Relaxed structures: TaNb3O8

Films of TaNb3O8 with (010) faces were cut to different thicknesses. Each has the bulk's composition, and bare surfaces. Indices refer to the conventional cell of the ordered crystal (Cmmm). On the tetragonal axes of the simpler crystal in which Nb and Ta aren't told apart, (010) is of the type {110}. The in-plane lattice was held at the bulk's, and all atoms relaxed.

TaNb3O8 (Cmmm), relaxed in PBE (GPAW):
{"group": "Cmmm", "cell": {"a": 7.004, "b": 7.01, "c": 5.836}, "sites": [["Nb", "2d", 0, 0, 0.5], ["Nb", "4l", 0, 0.5, 0.2537], ["O", "4i", 0, 0.2888, 0], ["O", "4j", 0, 0.2877, 0.5], ["O", "8o", 0.2097, 0, 0.2463], ["Ta", "2a", 0, 0, 0]]}
